WMnFe4 (P63mc)

WMnFe4 was derived from TaMnFe4 (P63mc; itself made from Fe2W by substitution) by replacing Ta by W.

We optimised the atoms and lattice with plane-wave PBEsol in VASP, keeping the symmetry. We then ran rSCAN (VASP) on the result. For comparison we relaxed it with the machine-learned potential SevenNet-0.

Computing times, on virtual CPUs of a shared server
Method | k-points | One run
PBEsol (VASP) | 7×7×4 | 3 min on 6 CPUs
rSCAN (VASP) | 7×7×4 | 3.8 min on 8 CPUs
SevenNet-0 | n/a | under 1 s on 1 CPU
One run is the wall time to compute the 12-atom cell from scratch, at fixed geometry with those k-points, plus any analysis of its bands, orbitals and charges, which differs between methods.

The density of states is a broadened average over interpolated bands, and can be 20% or more from the value at the Fermi level itself. The formation energy's elemental references include antiferromagnetic fcc Mn. The spins were started parallel, and another order may lie lower.

Formation energy (eV/atom): PBEsol gives 0.000, SevenNet-0 gives −0.045
Spin moment per atom (μB): PBEsol gives 0.98, rSCAN gives 1.86
Volume per atom (Å³): PBEsol gives 11.33, SevenNet-0 gives 11.85
Bulk modulus (GPa): SevenNet-0 gives 191
Density of states within 0.4 eV of E_F (states/eV per atom): PBEsol gives 1.33, rSCAN gives 0.66

It has no band gap in PBEsol, and the states at the Fermi level are mainly Fe d.

At 0 K, SevenNet-0 finds no imaginary vibration in a supercell of 48 atoms.

The crystal is hexagonal (P63mc). Its primitive cell in POSCAR format:
WMnFe4
1.0
4.5807 0 0
-2.2904 3.967 0
0 0 7.4848
Mn Fe W
2 8 2
Direct
0.3333 0.6667 0.94
0.6667 0.3333 0.44
0 0 0.9927
0 0 0.4927
0.1705 0.8295 0.2495
0.3409 0.1705 0.7495
0.8295 0.6591 0.7495
0.1705 0.3409 0.2495
0.6591 0.8295 0.2495
0.8295 0.1705 0.7495
0.6667 0.3333 0.0687
0.3333 0.6667 0.5687